Crystal record: BaAg2VSe4 (I222)

This crystal was built from BaAg2VS4 (I222) by replacing S by Se.

GPAW relaxed the cell in PBEsol, with GPAW's PBE PAW data sets, plane waves to 500 eV, Gaussian smearing of 0.1 eV. That geometry also served for r2SCAN (VASP). A copy was also relaxed with the machine-learned potential SevenNet-l3i5.

Computing times, on virtual CPUs of a shared Intel Xeon server
Method | k-points | One run
PBEsol (GPAW) | 7×7×7 | 2.6 min on 8 CPUs
r2SCAN (VASP) | 7×7×7 | not given
mBEEF (VASP) | 7×7×7 | not given
HSE06 (VASP) | 4×4×4 | not given
SevenNet-l3i5 | n/a | under 1 s on 1 CPU
One run is the wall time to compute the 8-atom cell from scratch, at fixed geometry with those k-points, plus any analysis of its bands, orbitals and charges, which differs between methods.

The density of states is a broadened average over interpolated bands, and can be 20% or more from the value at the Fermi level itself. The spins were started parallel, and another order may lie lower.

The crystal is orthorhombic (I222). Its primitive cell in JSON:
{"lattice_angstrom": [[-3.3684, 3.6575, 4.1028], [3.3684, -3.6575, 4.1028], [3.3684, 3.6575, -4.1028]], "species": ["Se", "Se", "Se", "Se", "V", "Ag", "Ag", "Ba"], "fractional": [[0.1381, 0.0219, 0.4912], [0.5307, 0.6469, 0.5088], [0.8619, 0.3531, 0.8838], [0.4693, 0.9781, 0.1162], [0.5, 0.0, 0.5], [0.3252, 0.3252, 0.0], [0.6748, 0.6748, 0.0], [0.0, 0.5, 0.5]]}

Formation energy (eV/atom): PBEsol gives −0.719, SevenNet-l3i5 gives −0.798
Spin moment per atom (μB): PBEsol gives 0.13, r2SCAN gives 0.14
Volume per atom (Å³): PBEsol gives 25.27, SevenNet-l3i5 gives 27.54
Density of states within 0.4 eV of E_F (states/eV per atom): PBEsol gives 0.34, r2SCAN gives 0.28

It has no band gap in PBEsol, and the states at the Fermi level are mainly V d. PBEsol+DMFT in the program w2dynamics has no result, as its self-consistent loop didn't settle.

At 0 K, SevenNet-l3i5 finds a vibration that is very soft or unstable.